Relaxed structures: ZrNi4Sb

Biaxial strain was applied to ZrNi4Sb in the (001) plane. Positive strain is tensile. Indices refer to the conventional cell of the ordered crystal (F-43m). The atoms and the rest of the lattice relaxed, so that the only stress is the imposed one.

ZrNi4Sb (F-43m), spin-polarized, relaxed in PBEsol:
{"group": "F-43m", "cell": {"a": 6.849}, "sites": [["Ni", "16e", 0.1256, 0.1256, 0.6256], ["Sb", "4c", 0.25, 0.25, 0.25], ["Zr", "4a", 0, 0, 0]]}

ZrNi4Sb (F-43m), -1.2% biaxial strain in the (001) plane, spin-polarized, relaxed in PBEsol:
{"group": "I-4m2", "cell": {"a": 4.785, "c": 6.964}, "sites": [["Ni", "8i", 0, 0.2505, 0.3737], ["Sb", "2d", 0, 0.5, 0.75], ["Zr", "2a", 0, 0, 0]]}

ZrNi4Sb (F-43m), +1.2% biaxial strain in the (001) plane, spin-polarized, relaxed in PBEsol:
{"group": "I-4m2", "cell": {"a": 4.901, "c": 6.743}, "sites": [["Ni", "8i", 0, 0.252, 0.3751], ["Sb", "2d", 0, 0.5, 0.75], ["Zr", "2a", 0, 0, 0]]}

ZrNi4Sb (F-43m), +2.4% biaxial strain in the (001) plane, spin-polarized, relaxed in PBEsol:
{"group": "I-4m2", "cell": {"a": 4.959, "c": 6.645}, "sites": [["Ni", "8i", 0, 0.2529, 0.3758], ["Sb", "2d", 0, 0.5, 0.75], ["Zr", "2a", 0, 0, 0]]}

ZrNi4Sb (F-43m), +2.4% biaxial strain in the (001) plane, other dimensions held, spin-polarized, relaxed in PBEsol:
{"group": "I-4m2", "cell": {"a": 4.959, "c": 6.849}, "sites": [["Ni", "8i", 0, 0.2523, 0.3748], ["Sb", "2d", 0, 0.5, 0.75], ["Zr", "2a", 0, 0, 0]]}
